Relaxed structures: BaLaCuO4

Biaxial strain was applied to BaLaCuO4 in the (001) plane. Positive strain is tensile. The atoms and the rest of the lattice relaxed, so that the only stress is the imposed one.

BaLaCuO4 (I4mm), +1% biaxial strain in the (001) plane, relaxed in r2SCAN (doubtful: two programs disagree under PBEsol):
{"group": "I4mm", "cell": {"a": 3.949, "c": 12.677}, "sites": [["Ba", "2a", 0, 0, 0.9996], ["Cu", "2a", 0, 0, 0.3563], ["La", "2a", 0, 0, 0.7205], ["O", "2a", 0, 0, 0.2003], ["O", "2a", 0, 0, 0.5311], ["O", "4b", 0, 0.5, 0.3464]]}

BaLaCuO4 (I4mm), +1% biaxial strain in the (001) plane, relaxed in PBEsol (doubtful: two programs disagree under PBEsol):
{"group": "I4mm", "cell": {"a": 3.932, "c": 12.492}, "sites": [["Ba", "2a", 0, 0, 0.9994], ["Cu", "2a", 0, 0, 0.3575], ["La", "2a", 0, 0, 0.7205], ["O", "2a", 0, 0, 0.1998], ["O", "2a", 0, 0, 0.5307], ["O", "4b", 0, 0.5, 0.3464]]}

BaLaCuO4 (I4mm), +1% biaxial strain in the (001) plane, relaxed in HSE06 (doubtful: it relaxed to a cell whose proportions differ from the given one's by over 8%):
{"group": "I4mm", "cell": {"a": 3.831, "c": 13.517}, "sites": [["Ba", "2a", 0, 0, 0.0016], ["Cu", "2a", 0, 0, 0.3504], ["La", "2a", 0, 0, 0.7173], ["O", "2a", 0, 0, 0.1949], ["O", "2a", 0, 0, 0.5467], ["O", "4b", 0, 0.5, 0.3449]]}

BaLaCuO4 (I4mm), +2% biaxial strain in the (001) plane, relaxed in r2SCAN (doubtful: two programs disagree under PBEsol):
{"group": "I4mm", "cell": {"a": 3.988, "c": 12.541}, "sites": [["Ba", "2a", 0, 0, 0.9995], ["Cu", "2a", 0, 0, 0.3569], ["La", "2a", 0, 0, 0.721], ["O", "2a", 0, 0, 0.2008], ["O", "2a", 0, 0, 0.5297], ["O", "4b", 0, 0.5, 0.3464]]}

BaLaCuO4 (I4mm), +2% biaxial strain in the (001) plane, relaxed in PBEsol (doubtful: two programs disagree under PBEsol):
{"group": "I4mm", "cell": {"a": 3.971, "c": 12.369}, "sites": [["Ba", "2a", 0, 0, 0.9993], ["Cu", "2a", 0, 0, 0.3579], ["La", "2a", 0, 0, 0.7209], ["O", "2a", 0, 0, 0.2002], ["O", "2a", 0, 0, 0.5297], ["O", "4b", 0, 0.5, 0.3464]]}

BaLaCuO4 (I4mm), +2% biaxial strain in the (001) plane, relaxed in HSE06 (doubtful: it relaxed to a cell whose proportions differ from the given one's by over 8%):
{"group": "I4mm", "cell": {"a": 3.869, "c": 13.316}, "sites": [["Ba", "2a", 0, 0, 0.0011], ["Cu", "2a", 0, 0, 0.3513], ["La", "2a", 0, 0, 0.718], ["O", "2a", 0, 0, 0.1955], ["O", "2a", 0, 0, 0.5445], ["O", "4b", 0, 0.5, 0.3451]]}

BaLaCuO4 (I4mm), +3% biaxial strain in the (001) plane, relaxed in r2SCAN (doubtful: two programs disagree under PBEsol):
{"group": "I4mm", "cell": {"a": 4.027, "c": 12.422}, "sites": [["Ba", "2a", 0, 0, 0.9993], ["Cu", "2a", 0, 0, 0.3573], ["La", "2a", 0, 0, 0.7214], ["O", "2a", 0, 0, 0.2011], ["O", "2a", 0, 0, 0.5288], ["O", "4b", 0, 0.5, 0.3464]]}

BaLaCuO4 (I4mm), +3% biaxial strain in the (001) plane, relaxed in PBEsol (doubtful: two programs disagree under PBEsol):
{"group": "I4mm", "cell": {"a": 4.01, "c": 12.259}, "sites": [["Ba", "2a", 0, 0, 0.9991], ["Cu", "2a", 0, 0, 0.3582], ["La", "2a", 0, 0, 0.7213], ["O", "2a", 0, 0, 0.2004], ["O", "2a", 0, 0, 0.5291], ["O", "4b", 0, 0.5, 0.3463]]}

BaLaCuO4 (I4mm), +3% biaxial strain in the (001) plane, relaxed in HSE06 (doubtful: it relaxed to a cell whose proportions differ from the given one's by over 8%):
{"group": "I4mm", "cell": {"a": 3.907, "c": 13.078}, "sites": [["Ba", "2a", 0, 0, 0.0005], ["Cu", "2a", 0, 0, 0.3527], ["La", "2a", 0, 0, 0.7189], ["O", "2a", 0, 0, 0.1966], ["O", "2a", 0, 0, 0.5413], ["O", "4b", 0, 0.5, 0.3454]]}

BaLaCuO4 (I4mm), +3% biaxial strain in the (001) plane, other dimensions held, relaxed in r2SCAN (doubtful: two programs disagree under PBEsol):
{"group": "I4mm", "cell": {"a": 4.027, "c": 12.837}, "sites": [["Ba", "2a", 0, 0, 0.9996], ["Cu", "2a", 0, 0, 0.3545], ["La", "2a", 0, 0, 0.7217], ["O", "2a", 0, 0, 0.201], ["O", "2a", 0, 0, 0.533], ["O", "4b", 0, 0.5, 0.3454]]}

BaLaCuO4 (I4mm), +3% biaxial strain in the (001) plane, other dimensions held, relaxed in PBEsol (doubtful: two programs disagree under PBEsol):
{"group": "I4mm", "cell": {"a": 4.01, "c": 12.631}, "sites": [["Ba", "2a", 0, 0, 0.9995], ["Cu", "2a", 0, 0, 0.3561], ["La", "2a", 0, 0, 0.7217], ["O", "2a", 0, 0, 0.2004], ["O", "2a", 0, 0, 0.5319], ["O", "4b", 0, 0.5, 0.3455]]}

BaLaCuO4 (I4mm), +3% biaxial strain in the (001) plane, other dimensions held, relaxed in HSE06 (doubtful: it relaxed to a cell whose proportions differ from the given one's by over 8%):
{"group": "I4mm", "cell": {"a": 3.907, "c": 13.708}, "sites": [["Ba", "2a", 0, 0, 0.0025], ["Cu", "2a", 0, 0, 0.3465], ["La", "2a", 0, 0, 0.7185], ["O", "2a", 0, 0, 0.1957], ["O", "2a", 0, 0, 0.5508], ["O", "4b", 0, 0.5, 0.3434]]}
